Relaxed structures: Ru4CoAu4

Biaxial strain was applied to Ru4CoAu4 in the (100) plane. Positive strain is tensile. Indices refer to the conventional cell of the ordered crystal (I4/mmm). The atoms and the rest of the lattice relaxed, so that the only stress is the imposed one.

Ru4CoAu4 (I4/mmm), spin-polarized, relaxed in HISS (doubtful):
{"group": "I4/mmm", "cell": {"a": 8.647, "c": 3.829}, "sites": [["Au", "8h", 0.1642, 0.1642, 0.5], ["Co", "2a", 0, 0, 0], ["Ru", "8i", 0, 0.3489, 0]]}

Ru4CoAu4 (I4/mmm), -1.2% biaxial strain in the (100) plane, spin-polarized, relaxed in PBEsol:
{"group": "Immm", "cell": {"a": 3.76, "b": 8.25, "c": 8.469}, "sites": [["Au", "8l", 0, 0.3357, 0.3354], ["Co", "2a", 0, 0, 0], ["Ru", "4g", 0, 0.3464, 0], ["Ru", "4i", 0, 0, 0.3502]]}

Ru4CoAu4 (I4/mmm), -1.2% biaxial strain in the (100) plane, spin-polarized, relaxed in HSE06 (doubtful):
{"group": "Immm", "cell": {"a": 3.839, "b": 8.383, "c": 8.584}, "sites": [["Au", "8l", 0, 0.3352, 0.3351], ["Co", "2a", 0, 0, 0], ["Ru", "4g", 0, 0.3507, 0], ["Ru", "4i", 0, 0, 0.3534]]}

Ru4CoAu4 (I4/mmm), -1.2% biaxial strain in the (100) plane, spin-polarized, relaxed in HISS (doubtful):
{"group": "Immm", "cell": {"a": 3.793, "b": 8.534, "c": 8.75}, "sites": [["Au", "8l", 0, 0.3359, 0.336], ["Co", "2a", 0, 0, 0], ["Ru", "4g", 0, 0.3472, 0], ["Ru", "4i", 0, 0, 0.349]]}

Ru4CoAu4 (I4/mmm), -2.4% biaxial strain in the (100) plane, spin-polarized, relaxed in PBEsol:
{"group": "Immm", "cell": {"a": 3.714, "b": 8.149, "c": 8.617}, "sites": [["Au", "8l", 0, 0.3359, 0.3352], ["Co", "2a", 0, 0, 0], ["Ru", "4g", 0, 0.3443, 0], ["Ru", "4i", 0, 0, 0.3524]]}

Ru4CoAu4 (I4/mmm), -2.4% biaxial strain in the (100) plane, spin-polarized, relaxed in HSE06 (doubtful):
{"group": "Immm", "cell": {"a": 3.792, "b": 8.282, "c": 8.692}, "sites": [["Au", "8l", 0, 0.3354, 0.3348], ["Co", "2a", 0, 0, 0], ["Ru", "4g", 0, 0.348, 0], ["Ru", "4i", 0, 0, 0.3544]]}

Ru4CoAu4 (I4/mmm), -2.4% biaxial strain in the (100) plane, spin-polarized, relaxed in HISS (doubtful):
{"group": "Immm", "cell": {"a": 3.747, "b": 8.43, "c": 8.903}, "sites": [["Au", "8l", 0, 0.336, 0.3361], ["Co", "2a", 0, 0, 0], ["Ru", "4g", 0, 0.3458, 0], ["Ru", "4i", 0, 0, 0.3487]]}

Ru4CoAu4 (I4/mmm), -3.6% biaxial strain in the (100) plane, spin-polarized, relaxed in PBEsol:
{"group": "Immm", "cell": {"a": 3.669, "b": 8.049, "c": 8.802}, "sites": [["Au", "8l", 0, 0.336, 0.3348], ["Co", "2a", 0, 0, 0], ["Ru", "4g", 0, 0.3421, 0], ["Ru", "4i", 0, 0, 0.3551]]}

Ru4CoAu4 (I4/mmm), -3.6% biaxial strain in the (100) plane, spin-polarized, relaxed in HSE06 (doubtful):
{"group": "Immm", "cell": {"a": 3.746, "b": 8.18, "c": 8.828}, "sites": [["Au", "8l", 0, 0.3353, 0.3348], ["Co", "2a", 0, 0, 0], ["Ru", "4g", 0, 0.3466, 0], ["Ru", "4i", 0, 0, 0.3543]]}

Ru4CoAu4 (I4/mmm), -3.6% biaxial strain in the (100) plane, spin-polarized, relaxed in HISS (doubtful):
{"group": "Immm", "cell": {"a": 3.701, "b": 8.327, "c": 9.162}, "sites": [["Au", "8l", 0, 0.3353, 0.3381], ["Co", "2a", 0, 0, 0], ["Ru", "4g", 0, 0.3492, 0], ["Ru", "4i", 0, 0, 0.337]]}

Ru4CoAu4 (I4/mmm), -3.6% biaxial strain in the (100) plane, other dimensions held, spin-polarized, relaxed in PBEsol:
{"group": "Immm", "cell": {"a": 3.669, "b": 8.049, "c": 8.35}, "sites": [["Au", "8l", 0, 0.336, 0.3356], ["Co", "2a", 0, 0, 0], ["Ru", "4g", 0, 0.3438, 0], ["Ru", "4i", 0, 0, 0.349]]}

Ru4CoAu4 (I4/mmm), -3.6% biaxial strain in the (100) plane, other dimensions held, spin-polarized, relaxed in HSE06 (doubtful):
{"group": "Immm", "cell": {"a": 3.746, "b": 8.18, "c": 8.485}, "sites": [["Au", "8l", 0, 0.3351, 0.3351], ["Co", "2a", 0, 0, 0], ["Ru", "4g", 0, 0.3475, 0], ["Ru", "4i", 0, 0, 0.3503]]}

Ru4CoAu4 (I4/mmm), -3.6% biaxial strain in the (100) plane, other dimensions held, spin-polarized, relaxed in HISS (doubtful):
{"group": "Immm", "cell": {"a": 3.701, "b": 8.327, "c": 8.638}, "sites": [["Au", "8l", 0, 0.336, 0.3361], ["Co", "2a", 0, 0, 0], ["Ru", "4g", 0, 0.3456, 0], ["Ru", "4i", 0, 0, 0.3475]]}
